Relaxed structures: CoPdGe2Si2

In CoPdGe2Si2, one Si atom in 8 (4-fold site) was replaced by Al, In or Sn. All runs used one cell of 24 atoms, in which the atoms and the lattice relaxed.

CoPdGe2Si2 (R3m), relaxed in HSE06:
{"group": "R3m", "cell": {"a": 3.948, "c": 19.979}, "sites": [["Co", "3a", 0, 0, 0.9993], ["Ge", "3a", 0, 0, 0.1161], ["Ge", "3a", 0, 0, 0.6297], ["Pd", "3a", 0, 0, 0.5013], ["Si", "3a", 0, 0, 0.3696], ["Si", "3a", 0, 0, 0.884]]}

Al substituting for Si (4-fold site) in CoPdGe2Si2 (R3m), 1 in 8, relaxed in r2SCAN:
{"group": "R3m", "cell": {"a": 7.869, "c": 20.422}, "sites": [["Al", "3a", 0, 0, 0.8793], ["Co", "3a", 0, 0, 0.997], ["Co", "9b", 0.0012, 0.5006, 0.0013], ["Ge", "3a", 0, 0, 0.1084], ["Ge", "3a", 0, 0, 0.6298], ["Ge", "9b", 0.001, 0.5005, 0.6275], ["Ge", "9b", 0.1683, 0.3365, 0.4495], ["Pd", "3a", 0, 0, 0.5032], ["Pd", "9b", 0.1729, 0.3458, 0.8342], ["Si", "3a", 0, 0, 0.3722], ["Si", "9b", 0.1668, 0.3336, 0.221], ["Si", "9b", 0.1674, 0.3347, 0.7033]]}

Al substituting for Si (4-fold site) in CoPdGe2Si2 (R3m), 1 in 8, relaxed in PBEsol:
{"group": "R3m", "cell": {"a": 7.904, "c": 20.104}, "sites": [["Al", "3a", 0, 0, 0.1202], ["Co", "3a", 0, 0, 0.001], ["Co", "9b", 0.1673, 0.3347, 0.3327], ["Ge", "3a", 0, 0, 0.3696], ["Ge", "3a", 0, 0, 0.8876], ["Ge", "9b", 0.0027, 0.5014, 0.8828], ["Ge", "9b", 0.1674, 0.3348, 0.7047], ["Pd", "3a", 0, 0, 0.4979], ["Pd", "9b", 0.0094, 0.5047, 0.4994], ["Si", "3a", 0, 0, 0.6291], ["Si", "9b", 0.0005, 0.5003, 0.1148], ["Si", "9b", 0.0009, 0.5005, 0.6304]]}

Al substituting for Si (4-fold site) in CoPdGe2Si2 (R3m), 1 in 8, relaxed in HSE06:
{"group": "R3m", "cell": {"a": 7.705, "c": 21.085}, "sites": [["Al", "3a", 0, 0, 0.8812], ["Co", "3a", 0, 0, 0.9954], ["Co", "9b", 0.0009, 0.5004, 0.0019], ["Ge", "3a", 0, 0, 0.1034], ["Ge", "3a", 0, 0, 0.6275], ["Ge", "9b", 0.0003, 0.5002, 0.6251], ["Ge", "9b", 0.168, 0.336, 0.4465], ["Pd", "3a", 0, 0, 0.5044], ["Pd", "9b", 0.1752, 0.3503, 0.835], ["Si", "3a", 0, 0, 0.3733], ["Si", "9b", 0.0002, 0.5001, 0.8917], ["Si", "9b", 0.1677, 0.3355, 0.7046]]}

In substituting for Si (4-fold site) in CoPdGe2Si2 (R3m), 1 in 8, relaxed in r2SCAN:
{"group": "R3m", "cell": {"a": 7.788, "c": 21.33}, "sites": [["Co", "3a", 0, 0, 0.9945], ["Co", "9b", 0.1668, 0.3336, 0.3361], ["Ge", "3a", 0, 0, 0.0985], ["Ge", "3a", 0, 0, 0.6292], ["Ge", "9b", 0.002, 0.501, 0.1134], ["Ge", "9b", 0.1681, 0.3362, 0.9598], ["In", "3a", 0, 0, 0.8746], ["Pd", "3a", 0, 0, 0.5077], ["Pd", "9b", 0.1868, 0.3736, 0.834], ["Si", "3a", 0, 0, 0.3728], ["Si", "9b", 0.0003, 0.5002, 0.8936], ["Si", "9b", 0.1676, 0.3353, 0.704]]}

In substituting for Si (4-fold site) in CoPdGe2Si2 (R3m), 1 in 8, relaxed in PBEsol:
{"group": "R3m", "cell": {"a": 7.898, "c": 20.551}, "sites": [["Co", "3a", 0, 0, 0.0024], ["Co", "9b", 0.0002, 0.5001, 0.9982], ["Ge", "3a", 0, 0, 0.369], ["Ge", "3a", 0, 0, 0.8944], ["Ge", "9b", 0.0037, 0.5019, 0.3712], ["Ge", "9b", 0.1677, 0.3353, 0.2171], ["In", "3a", 0, 0, 0.1242], ["Pd", "3a", 0, 0, 0.4942], ["Pd", "9b", 0.0281, 0.514, 0.501], ["Si", "3a", 0, 0, 0.6273], ["Si", "9b", 0.0001, 0.5001, 0.1117], ["Si", "9b", 0.001, 0.5005, 0.6303]]}

In substituting for Si (4-fold site) in CoPdGe2Si2 (R3m), 1 in 8, relaxed in HSE06:
{"group": "R3m", "cell": {"a": 7.736, "c": 21.427}, "sites": [["Co", "3a", 0, 0, 0.9946], ["Co", "9b", 0.1668, 0.3336, 0.3361], ["Ge", "3a", 0, 0, 0.0979], ["Ge", "3a", 0, 0, 0.6284], ["Ge", "9b", 0.0022, 0.5011, 0.1129], ["Ge", "9b", 0.1679, 0.3357, 0.9595], ["In", "3a", 0, 0, 0.8753], ["Pd", "3a", 0, 0, 0.5075], ["Pd", "9b", 0.1875, 0.3749, 0.8342], ["Si", "3a", 0, 0, 0.3722], ["Si", "9b", 0.0006, 0.5003, 0.8943], ["Si", "9b", 0.1675, 0.3351, 0.7043]]}

Sn substituting for Si (4-fold site) in CoPdGe2Si2 (R3m), 1 in 8, relaxed in r2SCAN:
{"group": "R3m", "cell": {"a": 7.834, "c": 21.143}, "sites": [["Co", "3a", 0, 0, 0.4953], ["Co", "9b", 0.1673, 0.3346, 0.8355], ["Ge", "3a", 0, 0, 0.1297], ["Ge", "3a", 0, 0, 0.6016], ["Ge", "9b", 0.0052, 0.5026, 0.6133], ["Ge", "9b", 0.1697, 0.3394, 0.4612], ["Pd", "3a", 0, 0, 0.0071], ["Pd", "9b", 0.1822, 0.3643, 0.3328], ["Si", "3a", 0, 0, 0.8726], ["Si", "9b", 0.0009, 0.5005, 0.3918], ["Si", "9b", 0.1677, 0.3353, 0.2044], ["Sn", "3a", 0, 0, 0.3766]]}

Sn substituting for Si (4-fold site) in CoPdGe2Si2 (R3m), 1 in 8, relaxed in PBEsol:
{"group": "R3m", "cell": {"a": 7.94, "c": 20.407}, "sites": [["Co", "3a", 0, 0, 0.0018], ["Co", "9b", 0.0009, 0.5004, 0.9988], ["Ge", "3a", 0, 0, 0.3685], ["Ge", "3a", 0, 0, 0.8917], ["Ge", "9b", 0.0061, 0.503, 0.37], ["Ge", "9b", 0.1692, 0.3384, 0.2172], ["Pd", "3a", 0, 0, 0.4941], ["Pd", "9b", 0.0222, 0.5111, 0.5015], ["Si", "3a", 0, 0, 0.628], ["Si", "9b", 0.0011, 0.5005, 0.6303], ["Si", "9b", 0.167, 0.334, 0.4465], ["Sn", "3a", 0, 0, 0.123]]}

Sn substituting for Si (4-fold site) in CoPdGe2Si2 (R3m), 1 in 8, relaxed in HSE06:
{"group": "R3m", "cell": {"a": 7.781, "c": 21.227}, "sites": [["Co", "3a", 0, 0, 0.5047], ["Co", "9b", 0.0015, 0.5007, 0.4979], ["Ge", "3a", 0, 0, 0.3989], ["Ge", "3a", 0, 0, 0.8712], ["Ge", "9b", 0.0055, 0.5028, 0.8725], ["Ge", "9b", 0.1692, 0.3384, 0.7206], ["Pd", "3a", 0, 0, 0.9932], ["Pd", "9b", 0.0314, 0.5157, 0.0004], ["Si", "3a", 0, 0, 0.1274], ["Si", "9b", 0.0018, 0.5009, 0.1285], ["Si", "9b", 0.1672, 0.3344, 0.9408], ["Sn", "3a", 0, 0, 0.6225]]}
